Relaxed structures: Sc2InGaO6

Films of Sc2InGaO6 with (10-10) faces were cut to different thicknesses. Each has the bulk's composition, and bare surfaces. The in-plane lattice was held at the bulk's, and all atoms relaxed.

The (10-10) surface of Sc2InGaO6 (P-3m1), 5.8 Å film, relaxed in PBEsol (VASP):
20
Lattice="3.3677 0 0 0 12.404 0 0 0 17.8609" pbc="T T F"
O 0 7.354 6.52
O 0 11.335 6.812
O 1.684 3.18 6.892
Sc 0 9.305 6.981
In 1.684 6.397 7.516
Ga 1.684 12.081 7.726
Sc 0 3.093 7.781
O 1.684 9.278 7.947
O 0 0.923 8.322
O 0 5.237 8.26
O 1.684 11.481 9.539
O 1.684 7.167 9.601
O 0 3.126 9.914
Ga 0 0.323 10.135
Sc 1.684 9.311 10.079
In 0 6.007 10.345
Sc 1.684 3.099 10.88
O 1.684 1.069 11.049
O 0 9.224 10.969
O 1.684 5.05 11.341

The (10-10) surface of Sc2InGaO6 (P-3m1), 8.7 Å film, relaxed in PBEsol (VASP):
30
Lattice="3.3677 0 0 0 12.404 0 0 0 20.7774" pbc="T T F"
O 0 7.56 6.399
Sc 0 9.574 6.846
O 0 11.595 6.928
O 1.684 2.136 7.198
In 1.684 6.409 7.195
O 0 5.011 7.524
Ga 1.684 0.123 7.841
O 1.684 9.327 7.809
Sc 0 2.94 7.869
O 0 0.951 8.799
O 1.684 7.036 9.308
O 1.684 11.36 9.542
Sc 1.684 9.327 9.819
O 0 3.505 9.962
Ga 0 0 10.389
In 0 6.202 10.389
O 0 8.899 10.815
Sc 1.684 3.077 10.958
O 1.684 1.044 11.236
O 1.684 5.368 11.47
O 0 11.453 11.979
Sc 0 9.464 12.908
Ga 1.684 12.281 12.937
O 1.684 3.077 12.968
O 0 7.393 13.254
In 1.684 5.995 13.582
O 1.684 10.268 13.579
O 0 0.809 13.85
Sc 0 2.83 13.932
O 0 4.844 14.379

The (10-10) surface of Sc2InGaO6 (P-3m1), 11.7 Å film, relaxed in PBEsol (VASP):
40
Lattice="3.3677 0 0 0 12.404 0 0 0 23.694" pbc="T T F"
O 0 7.544 6.425
Sc 0 9.622 6.697
O 0 11.614 6.994
In 1.684 6.402 7.246
O 1.684 2.098 7.316
O 1.684 9.405 7.642
O 0 5.012 7.67
Ga 1.684 0.127 7.968
Sc 0 2.897 7.999
O 0 0.889 8.945
O 1.684 7.115 9.312
Sc 1.684 9.318 9.628
O 1.684 11.372 9.674
O 0 3.342 10.032
In 0 6.203 10.38
O 0 9.136 10.615
Ga 0 12.311 10.552
Sc 1.684 3.078 11.05
O 1.684 5.211 11.309
O 1.684 1.002 11.442
O 0 11.402 12.252
O 0 7.193 12.385
Sc 0 9.326 12.644
Ga 1.684 0.093 13.142
O 1.684 3.268 13.079
In 1.684 6.201 13.314
O 1.684 9.062 13.662
O 0 1.032 14.02
Sc 0 3.086 14.066
O 0 5.289 14.382
O 1.684 11.515 14.749
Sc 1.684 9.507 15.695
Ga 0 12.277 15.726
O 1.684 7.392 16.024
O 0 2.999 16.052
In 0 6.002 16.448
O 0 10.306 16.378
O 1.684 0.79 16.7
Sc 1.684 2.782 16.997
O 1.684 4.86 17.269
